Relaxed structures: TaWMo3

In TaWMo3, every W atom was replaced by Ti or Nb. Each began in the structure of TaWMo3, and the atoms and the lattice relaxed within its symmetry.

TaWMo3 (I4mm), relaxed in AM05 (VASP):
{"group": "I4mm", "cell": {"a": 3.148, "c": 15.83}, "sites": [["Mo", "2a", 0, 0, 0.2032], ["Mo", "2a", 0, 0, 0.4004], ["Mo", "2a", 0, 0, 0.9966], ["Ta", "2a", 0, 0, 0.6001], ["W", "2a", 0, 0, 0.7996]]}

TaWMo3 (I4mm), relaxed in LAK (VASP):
{"group": "I4mm", "cell": {"a": 3.214, "c": 16.192}, "sites": [["Mo", "2a", 0, 0, 0.204], ["Mo", "2a", 0, 0, 0.4002], ["Mo", "2a", 0, 0, 0.9961], ["Ta", "2a", 0, 0, 0.6003], ["W", "2a", 0, 0, 0.7994]]}

TaWMo3 (I4mm), relaxed in MS1 (VASP):
{"group": "I4mm", "cell": {"a": 3.166, "c": 15.913}, "sites": [["Mo", "2a", 0, 0, 0.2029], ["Mo", "2a", 0, 0, 0.4006], ["Mo", "2a", 0, 0, 0.9968], ["Ta", "2a", 0, 0, 0.6002], ["W", "2a", 0, 0, 0.7995]]}

TaTiMo3 (I4mm), relaxed in PBEsol (our DFT code):
{"group": "I4mm", "cell": {"a": 3.153, "c": 15.811}, "sites": [["Mo", "2a", 0, 0, 0.2011], ["Mo", "2a", 0, 0, 0.4025], ["Mo", "2a", 0, 0, 0.9957], ["Ta", "2a", 0, 0, 0.6014], ["Ti", "2a", 0, 0, 0.7993]]}

TaTiMo3 (I4mm), relaxed in AM05 (VASP):
{"group": "I4mm", "cell": {"a": 3.149, "c": 15.786}, "sites": [["Mo", "2a", 0, 0, 0.201], ["Mo", "2a", 0, 0, 0.4026], ["Mo", "2a", 0, 0, 0.9957], ["Ta", "2a", 0, 0, 0.6014], ["Ti", "2a", 0, 0, 0.7993]]}

TaTiMo3 (I4mm), relaxed in LAK (VASP):
{"group": "I4mm", "cell": {"a": 3.227, "c": 16.18}, "sites": [["Mo", "2a", 0, 0, 0.2003], ["Mo", "2a", 0, 0, 0.4039], ["Mo", "2a", 0, 0, 0.995], ["Ta", "2a", 0, 0, 0.602], ["Ti", "2a", 0, 0, 0.7987]]}

TaTiMo3 (I4mm), relaxed in MS1 (VASP):
{"group": "I4mm", "cell": {"a": 3.169, "c": 15.91}, "sites": [["Mo", "2a", 0, 0, 0.1999], ["Mo", "2a", 0, 0, 0.4034], ["Mo", "2a", 0, 0, 0.996], ["Ta", "2a", 0, 0, 0.6015], ["Ti", "2a", 0, 0, 0.7992]]}

TaTiMo3 (I4mm), relaxed in HSE06 (our DFT code):
{"group": "I4mm", "cell": {"a": 3.162, "c": 15.941}, "sites": [["Mo", "2a", 0, 0, 0.2005], ["Mo", "2a", 0, 0, 0.4041], ["Mo", "2a", 0, 0, 0.9948], ["Ta", "2a", 0, 0, 0.6019], ["Ti", "2a", 0, 0, 0.7988]]}

TaNbMo3 (I4mm), relaxed in PBEsol (our DFT code):
{"group": "I4mm", "cell": {"a": 3.177, "c": 15.968}, "sites": [["Mo", "2a", 0, 0, 0.2003], ["Mo", "2a", 0, 0, 0.4031], ["Mo", "2a", 0, 0, 0.9968], ["Nb", "2a", 0, 0, 0.7993], ["Ta", "2a", 0, 0, 0.6005]]}

TaNbMo3 (I4mm), relaxed in AM05 (VASP):
{"group": "I4mm", "cell": {"a": 3.174, "c": 15.963}, "sites": [["Mo", "2a", 0, 0, 0.2], ["Mo", "2a", 0, 0, 0.4035], ["Mo", "2a", 0, 0, 0.9968], ["Nb", "2a", 0, 0, 0.7994], ["Ta", "2a", 0, 0, 0.6004]]}

TaNbMo3 (I4mm), relaxed in LAK (VASP):
{"group": "I4mm", "cell": {"a": 3.251, "c": 16.349}, "sites": [["Mo", "2a", 0, 0, 0.1997], ["Mo", "2a", 0, 0, 0.4043], ["Mo", "2a", 0, 0, 0.9964], ["Nb", "2a", 0, 0, 0.7989], ["Ta", "2a", 0, 0, 0.6007]]}

TaNbMo3 (I4mm), relaxed in MS1 (VASP):
{"group": "I4mm", "cell": {"a": 3.19, "c": 16.035}, "sites": [["Mo", "2a", 0, 0, 0.2], ["Mo", "2a", 0, 0, 0.4034], ["Mo", "2a", 0, 0, 0.9969], ["Nb", "2a", 0, 0, 0.7991], ["Ta", "2a", 0, 0, 0.6006]]}

TaNbMo3 (I4mm), relaxed in HSE06 (our DFT code):
{"group": "I4mm", "cell": {"a": 3.186, "c": 16.035}, "sites": [["Mo", "2a", 0, 0, 0.2005], ["Mo", "2a", 0, 0, 0.4038], ["Mo", "2a", 0, 0, 0.9959], ["Nb", "2a", 0, 0, 0.7989], ["Ta", "2a", 0, 0, 0.6009]]}
